Relaxed structures from a DFT study of Na on Ti's site in BaTiO3 (P4mm)

They can include metastable forms and reference structures, such as a clean host or a free molecule. Learned potentials proposed many of the starting structures, and made any amorphous part.

A periodic cell (Ba12NaO36Ti11, charge -3), relaxed in r2SCAN:
60
Lattice="-3.972 -7.944 -4.1134 3.972 -7.944 4.1134 -7.944 3.972 4.1134" pbc="T T T"
Ti -5.952 -5.953 -2.144
O -1.972 -11.97 -1.978
O -1.981 -8.142 -2.005
O -5.992 -7.943 -2.003
Na -1.988 -5.958 -2.046
O -7.997 -5.938 -1.98
O -4.16 -5.944 -1.988
Ba -3.942 -3.983 -0.05
O -5.94 -9.916 0.004
Ba -3.964 -7.936 -0.049
Ba -11.895 -3.944 0.014
Ba -7.987 -3.942 0.006
O -2.015 -13.889 0.094
O -1.958 -9.957 0.106
O -9.939 -6.006 0.068
O -5.988 -5.931 0.108
O -5.921 -1.999 0.062
O -1.975 -1.958 0.131
O -1.995 -5.974 0.228
Ti -5.967 -1.995 1.943
O -3.944 -9.909 2.041
Ti -1.995 -9.932 1.97
Ti -9.948 -5.97 1.956
Ti -5.967 -5.958 1.965
Ti -2 -5.969 2.024
Ti -2.003 -1.989 2.038
O -2.026 -11.886 2.121
O 2 -11.722 2.123
Ti -5.966 -9.928 2.06
O -0.005 -9.879 2.092
O -2 -7.959 2.145
O -5.939 -7.921 2.05
O 2.001 -7.89 2.141
O -7.917 -6.006 2.107
O -3.984 -5.979 2.14
O -0.003 -5.967 2.123
O -5.913 -3.988 2.094
O -1.997 -3.99 2.133
O -7.763 -1.995 2.098
O -3.932 -2.004 2.109
O 0.007 -2.042 2.094
O -5.921 0.001 2.088
O -5.95 -9.926 3.899
Ba -7.909 -7.974 4.123
Ba -4.016 -7.972 4.125
Ba 0.013 -7.949 4.099
Ba -7.972 -3.954 4.052
Ba -3.965 -3.959 4.106
Ba -0.011 -3.961 4.102
Ba -7.981 -0.011 4.061
Ba -3.965 -0.012 4.097
O -1.992 -5.983 4.223
O -5.965 -5.911 4.193
O -5.956 -1.987 4.214
Ti -1.981 -5.964 6.093
Ti -5.965 -5.947 6.081
Ti -5.971 -1.984 6.078
O -3.953 -5.907 6.222
O -1.972 -3.982 6.162
O -3.978 -1.981 6.162

A periodic cell (Ba12NaO36Ti11, charge -1), relaxed in r2SCAN:
60
Lattice="-3.972 -7.944 -4.1134 3.972 -7.944 4.1134 -7.944 3.972 4.1134" pbc="T T T"
Ti -6.174 -5.946 -2.063
O -1.984 -11.904 -1.993
O -3.947 -9.951 -2.015
O -2.112 -7.964 -2.014
O -3.375 -7.163 -2.033
O -7.962 -5.871 -1.996
O -5.987 -7.88 -1.949
Ba -0.067 -7.882 -0.064
Ba -0.074 -3.965 -0.057
O -5.943 -9.912 0.02
Ba -8.011 -3.897 0.026
Ba -3.919 -3.934 0.017
O -1.96 -9.956 0.129
O -9.96 -5.989 0.068
O -5.916 -5.912 0.056
O -5.896 -1.985 0.059
O -1.982 -1.927 0.149
O -1.913 -13.889 0.211
Ba -4.01 -8.011 0.173
O -1.996 -5.932 0.253
Ti -10.001 -6.038 1.936
Ti -5.942 -1.978 1.93
Ti -1.989 -9.909 1.994
Ti -5.97 -5.926 1.973
Ti -2.008 -5.919 2.035
Na -9.799 -1.824 2.039
O -1.809 -11.984 2.149
O 1.898 -11.675 2.099
Ti -6.028 -9.97 2.072
O -3.905 -10.001 2.089
O -0.004 -9.818 2.085
O -2.005 -7.957 2.148
O -6.002 -7.857 2.058
O 1.976 -7.856 2.086
O -7.997 -5.852 2.062
O -4.002 -5.946 2.148
O 0.017 -5.934 2.149
O -5.912 -3.95 2.079
O -1.978 -3.966 2.144
O -3.912 -1.969 2.115
O -7.716 -1.937 2.089
Ti -1.998 -1.928 2.057
O -5.88 0.053 2.085
O -5.96 -9.88 3.883
Ba -4.03 -7.965 4.096
Ba -7.942 -7.939 4.074
Ba 0.003 -7.932 4.086
O -6.009 -5.88 4.15
Ba -3.98 -3.936 4.073
Ba -0.027 -3.939 4.104
Ba -3.978 -0.006 4.122
O -1.989 -5.964 4.221
O -5.968 -1.946 4.215
Ti -6.05 -5.924 6.024
Ti -6.001 -1.993 6.042
Ti -2.095 -5.982 6.067
O -3.97 -5.954 6.151
O -2.006 -3.978 6.166
O -3.995 -1.957 6.152
Ba -4.024 -4.011 8.082

A periodic cell (Ba12NaO36Ti11, charge +1), relaxed in r2SCAN:
60
Lattice="-3.972 -7.944 -4.1134 3.972 -7.944 4.1134 -7.944 3.972 4.1134" pbc="T T T"
Ti -6.085 -5.949 -2.176
O -3.972 -5.962 -2.113
O -1.962 -11.953 -2.028
O -5.906 -7.916 -2.021
O -7.931 -5.927 -2
Na -1.786 -5.971 -1.784
Ba -3.915 -3.986 -0.051
O -5.902 -9.913 0.019
Ba -3.9 -7.936 -0.047
Ba -7.939 -3.978 0.036
O -1.993 -13.886 0.118
O -5.862 -5.98 0.068
O -5.866 -2.006 0.056
O -1.978 -1.989 0.085
O -2.027 -9.926 0.172
O -1.978 -5.976 0.308
O 0.773 -13.884 0.843
Ti -5.967 -9.93 1.8
Ti -9.969 -5.954 1.878
Ti -5.93 -5.945 1.946
Ti -5.904 -1.996 1.926
Ti -1.974 -2.017 1.935
Ti -1.996 -9.907 2.024
O -7.861 -5.994 2.01
O -7.68 -1.998 2.038
O -1.96 -11.932 2.132
O -7.86 -9.922 2.102
O -0.009 -9.883 2.068
O -5.897 -8.012 2.15
O 2.008 -7.895 2.09
Ti -1.999 -5.97 2.078
O 0.043 -5.96 2.122
O -9.88 -4.179 2.089
O -5.85 -4 2.064
O -1.972 -3.958 2.131
O -3.866 -1.966 2.105
O 0.016 -2.034 2.056
O -5.872 0.029 2.073
O -5.914 -11.843 2.158
O -3.991 -9.941 2.194
O -1.996 -7.959 2.179
O -3.955 -5.991 2.16
Ba -8.034 -7.782 4.005
Ba -7.947 -0.045 4.049
Ba 0.016 -7.948 4.074
O -5.97 -5.916 4.149
Ba -7.946 -3.959 4.054
Ba -3.982 -3.984 4.085
Ba 0.023 -3.97 4.076
Ba -3.964 0.011 4.08
O -5.96 1.948 4.129
Ba -3.994 -7.95 4.157
O -1.952 -5.933 4.237
O -5.906 -1.986 4.207
Ti -6.011 -5.972 6.019
Ti -2.028 -5.984 6.093
Ti -5.975 -1.988 6.053
O -5.931 -7.753 6.193
O -3.919 -5.93 6.152
Ba -4.05 -4.097 8.113

A periodic cell (Ba12NaO36Ti11, atomic moments summing to 0.9 μB), relaxed in r2SCAN:
60
Lattice="-3.972 -7.944 -4.1134 3.972 -7.944 4.1134 -7.944 3.972 4.1134" pbc="T T T"
Ti -6.101 -5.953 -2.175
O -3.946 -5.969 -2.091
O -1.966 -11.949 -2.033
O -5.887 -7.905 -2.01
O -7.932 -5.93 -2.007
Na -1.771 -5.974 -1.781
O -5.904 -9.91 0.023
Ba -3.9 -7.945 -0.023
Ba -7.925 -3.979 0.017
Ba -3.905 -3.976 -0.033
O -5.849 -2.007 0.048
O -1.989 -13.885 0.109
O -5.869 -5.981 0.07
O -1.98 -1.989 0.084
O -2.027 -9.927 0.163
O -1.974 -5.973 0.296
O 0.745 -13.881 0.884
Ti -5.977 -9.932 1.812
Ti -9.981 -5.945 1.877
Ti -5.905 -2 1.921
Ti -1.981 -2.02 1.935
Ti -2.007 -9.914 2.022
O -7.869 -5.979 2.013
Ti -5.93 -5.946 1.959
O -7.685 -1.992 2.029
O -1.934 -11.947 2.138
O -7.865 -9.921 2.1
O -0.004 -9.88 2.06
O 2.01 -7.9 2.083
Ti -1.999 -5.974 2.072
O 0.044 -5.96 2.129
O -9.888 -4.165 2.075
O -5.853 -4 2.058
O -1.969 -3.954 2.144
O -3.872 -1.96 2.107
O 0.015 -2.035 2.056
O -5.877 0.034 2.065
O -5.919 -11.852 2.167
O -3.986 -9.943 2.2
O -5.905 -8.009 2.159
O -1.981 -7.965 2.184
O -3.953 -5.989 2.166
Ba -8.04 -7.78 3.983
Ba -3.979 -7.945 4.129
Ba 0.028 -7.95 4.068
O -5.967 -5.907 4.141
Ba -7.943 -3.965 4.066
Ba -3.986 -3.972 4.083
Ba 0.028 -3.965 4.074
Ba -7.945 -0.036 4.071
Ba -3.971 0.005 4.084
O -5.959 1.943 4.121
O -1.954 -5.931 4.233
O -5.911 -1.984 4.198
Ti -6.026 -5.984 6.015
Ti -2.034 -5.988 6.095
Ti -5.976 -1.989 6.056
O -5.926 -7.767 6.179
O -3.924 -5.939 6.152
Ba -4.059 -4.095 8.099

A periodic cell (Ba26NaO78Ti25, charge -3), relaxed in r2SCAN:
130
Lattice="11.9159 3.972 0 0 11.9159 -4.1134 3.972 0 12.3402" pbc="T T T"
O 6 13.895 -4.045
Ti 1.975 9.936 -2.182
Ti 5.944 9.938 -2.164
Ti 9.928 9.933 -2.15
Ti 9.92 13.911 -2.168
O 1.992 7.884 -2.014
O 5.97 7.923 -2.01
O 4.006 9.88 -2.027
O 7.956 9.9 -2.01
O 11.913 9.904 -2.007
O 1.995 11.716 -2.016
O 6.004 11.877 -2.024
O 9.932 11.891 -2.01
O 8.007 13.877 -2.001
O 11.906 13.853 -2.024
O 1.992 1.978 -0.234
Ba 3.956 11.951 -0.06
Ba 0.043 0.036 0
Ba 3.934 3.933 0.001
Ba 7.939 3.968 -0.037
Ba 3.973 7.942 -0.037
Ba 7.939 7.948 -0.034
Ba 11.96 7.908 0.001
Ba 7.936 11.928 -0.024
Ba 11.918 11.915 -0.038
O 1.986 5.988 0.071
O 5.948 5.956 0.089
O 9.891 5.962 0.063
O 1.991 9.913 0.11
O 5.954 9.936 0.092
O 9.932 9.933 0.098
O 9.956 13.915 0.103
Ti 1.998 5.953 1.941
Ti 5.966 5.95 1.944
Ti 9.93 5.955 1.937
Ti 5.954 9.932 1.947
Ti 9.936 9.925 1.944
Ti 5.953 1.986 1.952
Ti 1.986 9.922 1.951
Ti 9.933 13.902 1.952
Na 1.986 1.989 2.051
O 4.173 1.975 2.105
O 5.993 3.992 2.085
O 9.895 3.955 2.087
O 1.983 4.175 2.116
O 3.987 6.011 2.096
O 7.887 5.983 2.113
O 11.711 5.972 2.106
O 1.985 8.013 2.131
O 5.961 7.97 2.087
O 9.885 7.984 2.092
O 3.981 9.956 2.097
O 7.938 9.962 2.097
O 11.886 9.984 2.094
O 5.957 11.913 2.088
O 9.923 11.939 2.098
O 11.92 13.927 2.101
Ba 11.945 3.998 4.041
Ba 11.939 7.923 4.046
Ba 3.958 3.938 4.053
Ba 7.931 3.963 4.088
Ba 3.975 7.949 4.08
Ba 7.935 7.948 4.077
Ba 3.99 11.928 4.093
Ba 7.931 11.934 4.081
Ba 11.917 11.925 4.082
O 5.989 1.987 4.242
O 5.941 5.956 4.214
O 9.898 5.96 4.23
O 5.96 9.912 4.21
O 9.935 9.931 4.221
O 13.899 9.959 4.24
O 9.962 13.904 4.22
O 13.914 13.911 4.238
O 1.974 1.993 4.346
Ti 5.95 1.982 6.145
Ti 13.9 5.947 6.128
Ti 5.952 5.953 6.065
Ti 9.93 5.951 6.068
Ti 5.955 9.939 6.074
Ti 9.927 9.93 6.067
Ti 13.903 9.919 6.074
Ti 9.919 13.903 6.081
Ti 13.901 13.905 6.083
O 3.973 1.996 6.229
O 7.975 2.002 6.208
O 5.956 3.991 6.201
O 9.931 3.983 6.217
O 3.969 5.958 6.218
O 7.936 5.96 6.219
O 11.886 5.967 6.24
O 5.959 7.936 6.198
O 9.928 7.949 6.219
O 13.897 7.968 6.249
O 3.982 9.932 6.22
O 7.954 9.932 6.214
O 11.915 9.932 6.219
O 5.964 11.884 6.151
O 9.935 11.91 6.219
O 13.909 11.92 6.234
O 11.94 13.9 6.213
O 13.899 3.977 6.251
O 5.972 1.985 8.206
Ba 3.99 3.962 8.208
Ba 7.929 3.958 8.2
Ba 11.913 3.97 8.204
Ba 3.974 7.942 8.192
Ba 7.941 7.94 8.188
Ba 11.91 7.943 8.205
Ba 11.916 11.913 8.195
Ba 7.908 11.952 8.225
O 5.954 5.967 8.317
O 9.917 5.952 8.338
O 13.876 5.962 8.348
O 5.964 9.893 8.28
O 9.934 9.925 8.324
O 13.904 9.927 8.341
O 13.914 13.902 8.32
Ti 5.955 5.969 10.184
Ti 9.919 5.956 10.19
Ti 13.902 5.962 10.207
O 3.948 1.979 10.268
Ti 5.953 1.999 10.278
O 7.986 1.979 10.27
O 5.964 3.98 10.267
O 9.933 3.963 10.337
O 13.912 3.971 10.347
O 7.951 5.934 10.331
O 11.905 5.945 10.325
O 13.906 7.934 10.344

A periodic cell (Ba26NaO78Ti25, charge -1), relaxed in r2SCAN:
130
Lattice="11.9159 3.972 0 0 11.9159 -4.1134 3.972 0 12.3402" pbc="T T T"
O 6.003 13.899 -4.034
Ti 1.917 9.845 -2.169
Ti 9.917 9.931 -2.135
Ti 5.935 9.959 -2.14
Ti 9.915 13.906 -2.135
O 1.972 7.952 -2.009
O 5.916 7.955 -1.992
O 7.938 9.906 -1.992
O 11.908 9.913 -1.988
O 3.911 10.026 -1.997
O 1.822 11.894 -1.992
O 6.017 11.888 -2.002
O 9.93 11.897 -1.981
O 8.017 13.892 -1.968
O 11.911 13.866 -1.991
O 1.996 2.011 -0.242
Ba 3.93 3.933 -0.012
Ba 7.923 3.955 -0.044
Ba 11.933 7.907 -0.023
Ba 3.947 7.964 -0.033
Ba 7.92 7.951 -0.031
Ba 7.93 11.913 0.005
Ba 11.891 11.907 -0.01
Ba 3.944 11.964 -0.018
O 1.969 5.998 0.075
O 5.933 5.958 0.112
O 1.977 9.912 0.148
O 5.941 9.926 0.112
O 9.926 9.895 0.137
O 9.989 5.933 0.203
O 9.931 13.88 0.164
Ti 1.931 5.971 1.938
Ti 5.979 1.984 1.961
Na 2.136 2.128 2.046
Ti 5.842 5.947 1.955
Ti 9.709 5.91 2.035
Ti 1.983 9.905 1.993
Ti 5.936 9.918 1.963
Ti 9.931 9.924 1.979
Ti 9.905 13.871 2.015
O 4.212 1.991 2.139
O 6.019 4.014 2.105
O 1.902 4.195 2.138
O 12.491 4.774 2.071
O 3.97 5.976 2.098
O 7.922 5.998 2.108
O 5.951 7.935 2.107
O 3.982 9.932 2.121
O 7.961 9.868 2.117
O 11.874 10.005 2.116
O 5.97 11.882 2.112
O 9.893 11.891 2.134
O 7.963 13.897 2.137
O 9.878 3.987 2.166
O 10.069 7.854 2.151
O 1.992 7.993 2.152
O 11.904 13.872 2.16
Ba 3.959 3.937 4.09
Ba 3.958 7.938 4.102
Ba 7.93 7.948 4.118
Ba 11.951 7.947 4.139
Ba 3.979 11.912 4.095
Ba 7.919 11.914 4.106
Ba 11.903 11.914 4.115
Ba 7.909 3.926 4.152
O 9.975 5.946 4.189
O 5.943 5.954 4.223
O 5.965 9.893 4.213
O 9.925 9.909 4.245
O 9.946 13.889 4.233
O 13.899 13.891 4.239
O 5.992 1.979 4.282
Ba 11.897 3.894 4.275
O 13.896 9.953 4.269
O 1.964 2.011 4.377
Ti 5.942 5.941 6.076
Ti 9.927 5.954 6.087
Ti 5.949 9.902 6.062
Ti 9.912 9.936 6.092
Ti 13.896 9.916 6.097
Ti 9.895 13.893 6.094
Ti 13.872 13.879 6.071
Ti 5.942 1.971 6.176
O 5.95 3.991 6.224
Ti 13.898 5.949 6.151
O 3.972 5.96 6.232
O 7.95 5.957 6.206
O 5.964 7.931 6.212
O 9.915 7.933 6.23
O 3.972 9.889 6.189
O 7.939 9.921 6.232
O 11.9 9.915 6.239
O 5.959 11.879 6.152
O 9.92 11.901 6.239
O 11.929 13.893 6.222
O 3.967 1.982 6.256
O 9.912 3.975 6.251
O 13.893 3.965 6.287
O 11.87 5.964 6.275
O 13.895 7.965 6.281
O 13.887 11.913 6.255
Ba 3.951 11.863 8.068
O 5.964 1.983 8.225
Ba 3.981 3.96 8.217
Ba 7.923 3.955 8.215
Ba 11.893 3.96 8.234
Ba 3.95 7.926 8.196
Ba 7.931 7.939 8.206
Ba 11.89 7.953 8.228
Ba 11.909 11.911 8.212
Ba 7.889 11.954 8.236
O 5.952 5.984 8.336
O 5.94 9.897 8.316
O 9.911 5.961 8.36
O 13.857 5.97 8.361
O 9.904 9.932 8.354
O 13.895 9.926 8.366
O 13.899 13.904 8.358
Ti 5.94 5.913 10.192
Ti 9.895 5.957 10.205
Ti 13.884 5.961 10.186
O 3.938 1.985 10.264
Ti 5.933 1.955 10.283
O 7.982 1.98 10.279
O 5.956 4.008 10.266
O 9.919 3.974 10.349
O 13.875 3.97 10.328
O 7.933 5.957 10.352
O 11.9 5.968 10.371
O 13.896 7.933 10.369

A periodic cell (Ba26NaO78Ti25, atomic moments summing to 0.9 μB), relaxed in r2SCAN:
130
Lattice="11.9159 3.972 0 0 11.9159 -4.1134 3.972 0 12.3402" pbc="T T T"
O 6.014 13.896 -4.058
Ti 1.963 9.946 -2.18
Ti 5.928 9.934 -2.166
Ti 9.884 9.947 -2.181
Ti 9.916 13.88 -2.154
O 1.99 7.872 -2.016
O 5.957 7.924 -2.006
O 3.996 9.885 -2.019
O 7.942 9.908 -2.018
O 11.892 9.935 -2.041
O 1.988 11.726 -2.024
O 6.009 11.885 -2.024
O 9.907 11.905 -2.008
O 11.894 13.845 -2.017
O 8.014 13.924 -1.984
Ba 11.818 8.116 -0.107
Ba 3.947 3.979 0.007
Ba 7.916 3.957 -0.047
Ba 3.951 7.953 -0.031
Ba 7.903 7.967 -0.045
Ba 3.955 11.917 -0.037
Ba 7.932 11.918 -0.027
Ba 11.905 11.931 -0.031
O 1.969 6 0.075
O 5.929 5.957 0.107
O 9.886 5.968 0.104
O 1.978 9.917 0.125
O 5.946 9.94 0.109
O 9.889 9.955 0.121
O 9.935 13.908 0.113
O 0.68 1.994 0.914
Ti 5.977 1.985 1.929
Ti 1.937 5.951 1.945
Ti 9.743 5.966 1.936
O 4.197 1.989 2.044
Ti 5.872 5.956 1.955
Ti 1.971 9.912 1.971
Ti 5.935 9.931 1.954
Ti 9.904 9.958 1.973
Ti 9.91 13.91 1.954
O 6 4.014 2.094
O 9.963 4.01 2.1
O 1.976 4.168 2.116
O 3.981 6.006 2.1
O 7.917 5.984 2.105
O 11.886 5.955 2.061
O 9.95 7.928 2.108
O 1.975 8.006 2.138
O 5.961 7.962 2.109
O 3.977 9.947 2.108
O 7.939 9.928 2.119
O 11.867 9.988 2.102
O 5.959 11.919 2.101
O 9.898 11.929 2.118
O 11.887 13.918 2.111
Na 2.165 1.985 2.343
Ba 11.947 3.949 4.108
Ba 3.95 3.965 4.08
Ba 7.937 3.967 4.095
Ba 3.96 7.951 4.091
Ba 7.927 7.957 4.097
Ba 11.937 7.97 4.109
Ba 3.949 11.885 4.092
Ba 7.939 11.906 4.087
Ba 11.89 11.928 4.088
O 5.965 1.986 4.219
O 5.941 5.954 4.215
O 9.981 5.961 4.184
O 9.916 9.931 4.224
O 5.956 9.952 4.247
O 13.889 9.956 4.246
O 13.883 13.893 4.226
O 9.879 13.904 4.26
O 1.96 1.988 4.421
Ti 5.941 1.981 6.052
Ti 5.948 5.94 6.058
Ti 9.938 5.958 6.051
Ti 5.956 9.904 6.096
Ti 9.916 9.93 6.076
Ti 13.889 9.921 6.08
Ti 9.902 13.9 6.112
Ti 13.864 13.871 6.057
O 7.939 2 6.216
O 5.95 3.978 6.205
O 9.919 3.981 6.211
Ti 13.894 5.941 6.188
O 3.971 5.962 6.218
O 7.945 5.957 6.191
O 5.959 7.939 6.207
O 9.916 7.943 6.208
O 3.961 9.904 6.195
O 7.933 9.934 6.221
O 11.895 9.93 6.212
O 9.899 11.911 6.228
O 13.885 11.918 6.229
O 11.898 13.891 6.199
O 3.989 1.99 6.261
O 13.889 3.965 6.286
O 11.877 5.963 6.278
O 13.89 7.971 6.277
O 5.942 11.96 6.289
Ba 15.803 15.72 8.121
Ba 3.952 3.999 8.202
Ba 7.949 3.986 8.19
Ba 11.886 3.961 8.22
Ba 3.969 7.919 8.196
Ba 7.937 7.928 8.192
Ba 11.887 7.944 8.215
Ba 7.934 11.894 8.235
Ba 11.901 11.907 8.189
O 5.961 1.987 8.268
O 5.961 5.919 8.343
O 5.952 9.876 8.282
O 9.909 9.927 8.323
O 13.879 9.944 8.325
O 13.878 13.88 8.331
O 9.906 5.949 8.352
O 13.902 5.959 8.377
Ti 5.919 1.987 10.051
Ti 5.954 5.989 10.201
Ti 9.903 5.957 10.194
Ti 13.875 5.955 10.22
O 13.883 3.96 10.334
O 7.937 5.926 10.341
O 11.912 5.944 10.341
O 13.882 7.943 10.327
O 3.991 1.975 10.357
O 7.874 1.976 10.429
O 5.938 3.899 10.413
O 9.905 3.963 10.352

A periodic cell (Ba12NaO36Ti11, net moment 1 μB), relaxed in HSE06:
60
Lattice="-3.972 -7.944 -4.1134 3.972 -7.944 4.1134 -7.944 3.972 4.1134" pbc="T T T"
Ti -6.133 -5.958 -2.184
O -3.966 -5.961 -2.06
O -1.959 -11.953 -2.027
O -5.892 -7.894 -2.007
O -7.937 -5.929 -1.992
Na -1.753 -5.969 -1.799
O -5.891 -9.914 0.049
Ba -3.906 -7.965 -0.022
Ba -7.919 -3.994 0.001
Ba -3.911 -3.963 -0.034
O -2.005 -13.886 0.141
O -5.854 -5.991 0.099
O -5.836 -2.007 0.071
O -1.983 -1.977 0.116
O -2.03 -9.938 0.2
O -1.978 -5.977 0.297
O 0.679 -13.881 0.936
Ti -5.973 -9.933 1.81
Ti -9.99 -5.942 1.85
Ti -5.93 -5.945 1.932
Ti -5.902 -1.999 1.901
Ti -1.986 -2.008 1.929
Ti -2.008 -9.924 2.011
O -7.846 -5.993 2.015
Ti -2.002 -5.971 2.041
O -7.654 -1.994 2.031
O -7.85 -9.921 2.109
O 0.003 -9.886 2.059
O 2.014 -7.888 2.09
O 0.049 -5.957 2.12
O -9.877 -4.192 2.091
O -5.845 -4.007 2.055
O -1.968 -3.949 2.132
O -3.863 -1.965 2.118
O 0.023 -2.032 2.053
O -5.873 0.045 2.06
O -1.938 -11.952 2.153
O -5.917 -11.84 2.179
O -3.972 -9.941 2.22
O -5.897 -8.015 2.174
O -1.983 -7.966 2.183
O -3.938 -5.989 2.173
Ba -8.052 -7.776 3.944
Ba 0.019 -7.947 4.04
Ba -7.945 -3.969 4.048
Ba 0.021 -3.97 4.046
Ba -7.949 -0.034 4.05
Ba -3.972 -7.928 4.112
Ba -3.985 -3.973 4.067
Ba -3.968 -0.006 4.069
O -5.965 1.941 4.132
O -5.973 -5.907 4.155
O -1.947 -5.923 4.244
O -5.916 -1.985 4.228
Ti -6.035 -5.986 5.992
Ti -5.986 -1.988 6.038
Ti -2.046 -5.991 6.068
O -5.914 -7.737 6.196
O -3.91 -5.925 6.154
Ba -4.071 -4.104 8.061

A periodic cell (Ba12NaO36Ti11, charge -1), relaxed in HSE06:
60
Lattice="-3.972 -7.944 -4.1134 3.972 -7.944 4.1134 -7.944 3.972 4.1134" pbc="T T T"
Ti -6.199 -5.937 -2.072
O -1.976 -11.911 -1.987
O -3.934 -9.973 -2.002
O -2.09 -8 -2.004
O -3.32 -7.226 -2.037
O -5.997 -7.87 -1.925
Ba -0.082 -3.956 -0.065
O -5.931 -9.908 0.045
Ba -8.021 -3.896 0.019
Ba -3.926 -3.912 0.024
O -5.916 -5.908 0.072
O -5.887 -1.979 0.078
O -1.914 -13.89 0.245
O -1.95 -9.963 0.161
Ba -4.016 -8.016 0.153
O -1.981 -1.921 0.206
O -1.986 -5.918 0.259
Ti -10.005 -6.065 1.905
Ti -5.973 -5.928 1.931
Ti -5.954 -1.98 1.913
Ti -1.99 -9.902 1.976
Ti -2.018 -5.91 2.007
Na -9.8 -1.817 2.015
O -3.991 -13.806 2.118
O 1.906 -11.649 2.118
Ti -6.054 -9.992 2.064
O -3.882 -9.997 2.09
O 0.006 -9.807 2.101
O -2.006 -7.958 2.141
O 1.981 -7.851 2.104
O -5.999 -7.835 2.052
O -7.988 -5.857 2.059
O -4 -5.941 2.149
O -5.903 -3.945 2.082
O -3.906 -1.966 2.135
O -7.702 -1.932 2.094
Ti -2.012 -1.918 2.057
O -5.881 0.063 2.085
O -1.803 -11.993 2.169
O 0.019 -5.935 2.155
O -1.987 -3.968 2.154
O -5.948 -9.862 3.843
Ba -8.012 -3.916 4.032
Ba -4.034 -7.958 4.059
Ba -7.961 -7.936 4.051
Ba -0.005 -7.93 4.07
Ba -3.98 -3.932 4.063
Ba -0.039 -3.93 4.087
Ba -3.976 -0.022 4.115
O -1.992 -5.963 4.23
O -6.018 -5.877 4.165
O -5.976 -1.95 4.242
O -5.995 1.934 4.199
Ti -2.11 -5.991 6.035
Ti -6.061 -5.925 5.993
Ti -6.014 -2.008 6.03
O -3.958 -5.945 6.158
O -2.007 -3.976 6.173
O -3.995 -1.956 6.155
Ba -4.027 -4.006 8.101

A periodic cell (Ba12NaO36Ti11, charge -3), relaxed in HSE06:
60
Lattice="-3.972 -7.944 -4.1134 3.972 -7.944 4.1134 -7.944 3.972 4.1134" pbc="T T T"
Ti -5.953 -5.954 -2.164
Na -1.991 -5.961 -2.06
O -1.972 -11.973 -1.97
O -1.976 -8.166 -1.997
O -5.993 -7.946 -1.998
O -7.998 -5.937 -1.973
O -4.183 -5.943 -1.983
Ba -3.978 -7.948 -0.062
Ba -3.944 -3.978 -0.065
O -5.936 -9.916 0.035
Ba -7.988 -3.947 -0.023
O -2.019 -13.889 0.117
O -1.956 -9.958 0.136
O -9.94 -6.012 0.095
O -5.986 -5.928 0.133
O -5.915 -1.999 0.088
O -1.995 -5.973 0.248
O -1.975 -1.957 0.167
Ti -9.956 -5.967 1.936
Ti -5.971 -5.957 1.944
Ti -5.972 -1.995 1.926
Ti -1.999 -9.932 1.952
Ti -2.005 -5.969 2.003
Ti -2.013 -1.99 2.025
O -2.024 -11.88 2.125
O 2 -11.696 2.128
Ti -5.974 -9.93 2.06
O -3.934 -9.908 2.051
O -0.004 -9.875 2.098
O -1.999 -7.954 2.145
O -5.933 -7.915 2.056
O -7.906 -6.007 2.113
O -3.976 -5.979 2.143
O -0.002 -5.967 2.127
O -5.909 -3.989 2.096
O -1.997 -3.991 2.137
O -7.739 -1.996 2.105
O -3.925 -2.006 2.121
O 0.008 -2.046 2.102
O -5.919 0.006 2.092
O 2.002 -7.885 2.152
O -5.947 -9.925 3.89
Ba -7.969 -3.957 4.038
Ba -7.982 -0.009 4.048
Ba -7.93 -11.893 4.102
Ba -7.914 -7.971 4.094
Ba -4.01 -7.969 4.1
Ba 0.009 -7.948 4.082
Ba -3.959 -3.954 4.094
Ba -0.023 -3.959 4.086
Ba -3.962 -0.02 4.083
O -1.991 -5.985 4.245
O -5.962 -5.905 4.218
O -5.958 -1.988 4.244
Ti -1.98 -5.967 6.07
Ti -5.967 -5.95 6.059
Ti -5.979 -1.983 6.061
O -3.944 -5.906 6.23
O -1.971 -3.986 6.168
O -3.977 -1.98 6.169

A periodic cell (Ba12NaO36Ti11, charge -2, net moment 1 μB), relaxed in HSE06:
60
Lattice="-3.972 -7.944 -4.1134 3.972 -7.944 4.1134 -7.944 3.972 4.1134" pbc="T T T"
Ti -5.958 -5.961 -2.167
O -1.984 -11.967 -1.969
O -1.97 -8.179 -1.984
Na -1.984 -5.981 -2.032
O -8.009 -5.913 -1.953
O -4.189 -5.946 -1.994
Ba -3.954 -7.93 -0.084
Ba -3.95 -3.991 -0.09
Ba -7.941 -3.973 -0.008
O -2.028 -13.892 0.119
O -1.955 -9.963 0.142
O -5.932 -9.921 0.077
O -9.948 -6.017 0.09
O -5.901 -1.999 0.097
O -1.991 -1.974 0.146
O -5.964 -5.968 0.164
O -2.003 -5.963 0.25
Ti -5.99 -9.863 1.921
Ti -9.967 -5.969 1.936
Ti -5.96 -2.028 1.931
O -7.939 -9.888 2.035
O -3.922 -9.875 2.045
Ti -2.015 -9.931 1.955
Ti -2.011 -5.965 2.004
Ti -5.969 -5.945 1.973
Ti -2.018 -1.999 1.969
O -2.022 -11.88 2.13
O 0.009 -9.879 2.088
O -5.927 -7.95 2.138
O 2.005 -7.875 2.138
O -7.893 -6.017 2.11
O -0.002 -5.954 2.123
O -5.901 -3.996 2.091
O -2.002 -3.974 2.141
O -7.72 -1.991 2.1
O -3.921 -2 2.136
O -0.007 -2.038 2.097
O -5.921 0.03 2.087
O -2.028 -0.012 2.111
O -5.94 -11.806 2.203
O -1.983 -7.935 2.165
O -3.969 -5.989 2.164
O -5.943 -10.085 3.902
Ba -7.993 -0.025 4.046
Ba -7.952 -7.964 4.089
Ba -3.983 -7.97 4.103
Ba 0.006 -7.943 4.063
Ba 3.944 -7.932 4.096
Ba -7.977 -3.963 4.051
Ba -3.981 -3.969 4.096
Ba 0 -3.971 4.079
Ba -3.978 0.002 4.074
O -5.957 -5.893 4.2
O -5.957 -1.979 4.234
O -1.99 -5.911 4.297
Ti -5.98 -5.957 6.038
Ti -1.987 -6.035 6.125
Ti -5.987 -1.979 6.052
O -5.932 -7.735 6.184
O -3.937 -5.888 6.237
